Relaxed structures: Cs2CdSe2O6

Biaxial strain was applied to Cs2CdSe2O6 in the (10-10) plane. Positive strain is tensile. The atoms and the rest of the lattice relaxed, so that the only stress is the imposed one.

Cs2CdSe2O6 (R-3m), -1.5% biaxial strain in the (10-10) plane, relaxed in LDA (VASP):
{"group": "C2/m", "cell": {"a": 10.085, "b": 5.666, "c": 7.454, "beta": 117.37}, "sites": [["Cd", "2a", 0, 0, 0], ["Cs", "4i", 0.1958, 0, 0.5898], ["O", "4i", 0.2468, 0.5, 0.779], ["O", "8j", 0.0165, 0.2649, 0.7791], ["Se", "4i", 0.1316, 0.5, 0.8904]]}

Cs2CdSe2O6 (R-3m), -0.75% biaxial strain in the (10-10) plane, relaxed in LDA (VASP):
{"group": "C2/m", "cell": {"a": 10.023, "b": 5.709, "c": 7.475, "beta": 116.84}, "sites": [["Cd", "2a", 0, 0, 0], ["Cs", "4i", 0.1964, 0, 0.5906], ["O", "4i", 0.2478, 0.5, 0.78], ["O", "8j", 0.0162, 0.2661, 0.7801], ["Se", "4i", 0.1308, 0.5, 0.8905]]}

Cs2CdSe2O6 (R-3m), +0.75% biaxial strain in the (10-10) plane, relaxed in LDA (VASP):
{"group": "C2/m", "cell": {"a": 9.905, "b": 5.796, "c": 7.518, "beta": 115.76}, "sites": [["Cd", "2a", 0, 0, 0], ["Cs", "4i", 0.198, 0, 0.5926], ["O", "4i", 0.2499, 0, 0.2179], ["O", "8j", 0.0162, 0.2684, 0.7823], ["Se", "4i", 0.1298, 0.5, 0.8908]]}

Cs2CdSe2O6 (R-3m), +1.5% biaxial strain in the (10-10) plane, relaxed in LDA (VASP):
{"group": "C2/m", "cell": {"a": 9.85, "b": 5.839, "c": 7.54, "beta": 115.22}, "sites": [["Cd", "2a", 0, 0, 0], ["Cs", "4i", 0.199, 0, 0.5939], ["O", "4i", 0.2486, 0, 0.217], ["O", "8j", 0.0165, 0.2696, 0.7835], ["Se", "4i", 0.1296, 0.5, 0.8911]]}

Cs2CdSe2O6 (R-3m), +1.5% biaxial strain in the (10-10) plane, other dimensions held, relaxed in LDA (VASP):
{"group": "C2/m", "cell": {"a": 9.964, "b": 5.839, "c": 7.587, "beta": 115.96}, "sites": [["Cd", "2a", 0, 0, 0], ["Cs", "4i", 0.1985, 0, 0.5933], ["O", "4i", 0.25, 0.5, 0.7837], ["O", "8j", 0.0172, 0.2694, 0.7846], ["Se", "4i", 0.1305, 0.5, 0.8917]]}
